Relaxed structures: SrPbCuO3

Films of SrPbCuO3 with (100) faces were cut to different thicknesses. Each has the bulk's composition, and bare surfaces. Indices refer to the conventional cell of the ordered crystal (Imm2). The in-plane lattice was held at the bulk's, and all atoms relaxed.

The (100) surface of SrPbCuO3 (Imm2), 3.5 Å film, relaxed in PBEsol (VASP):
12
Lattice="3.9333 0 0 0 12.6376 0 0 0 14.756" pbc="T T F"
Pb 0 10.437 6.06
Sr 0 2.26 6.37
O 0 12.554 6.921
Cu 1.967 0.005 7.289
O 0 8.248 7.277
O 1.967 10.728 7.273
O 1.967 1.929 7.479
O 0 4.409 7.483
Cu 0 6.323 7.467
O 1.967 6.236 7.835
Sr 1.967 8.579 8.386
Pb 1.967 4.118 8.696

The (100) surface of SrPbCuO3 (Imm2), 5.3 Å film, relaxed in PBEsol (VASP):
18
Lattice="3.9333 0 0 0 12.6376 0 0 0 16.512" pbc="T T F"
Cu 0 6.308 6.513
Pb 0 10.433 6.554
Sr 0 2.092 6.671
O 1.967 6.24 6.681
O 0 8.306 6.679
O 0 4.386 6.784
Cu 1.967 0.02 8.256
O 0 0.14 8.256
O 1.967 2.072 8.256
Pb 1.967 4.627 8.256
Sr 1.967 8.084 8.256
O 1.967 10.627 8.256
O 0 4.386 9.728
Sr 0 2.092 9.841
O 1.967 6.24 9.831
O 0 8.306 9.833
Cu 0 6.308 9.999
Pb 0 10.433 9.958

The (100) surface of SrPbCuO3 (Imm2), 7.0 Å film, relaxed in PBEsol (VASP):
24
Lattice="3.9333 0 0 0 12.6376 0 0 0 18.268" pbc="T T F"
Pb 0 10.376 6.249
Sr 0 2.128 6.382
Cu 0 6.395 6.876
O 0 4.435 6.989
O 1.967 6.339 7.065
O 0 8.299 7.125
O 1.967 10.665 7.477
O 0 12.573 7.504
Cu 1.967 12.572 7.611
O 1.967 1.869 7.661
Pb 1.967 4.533 8.325
Sr 1.967 8.277 8.492
Sr 0 1.958 9.776
Pb 0 10.852 9.943
O 0 8.188 10.607
Cu 0 6.254 10.657
O 0 4.346 10.791
O 1.967 6.254 10.764
O 1.967 1.981 11.143
O 0 0.02 11.203
O 1.967 10.754 11.279
Cu 1.967 0.076 11.392
Sr 1.967 8.447 11.886
Pb 1.967 4.057 12.019
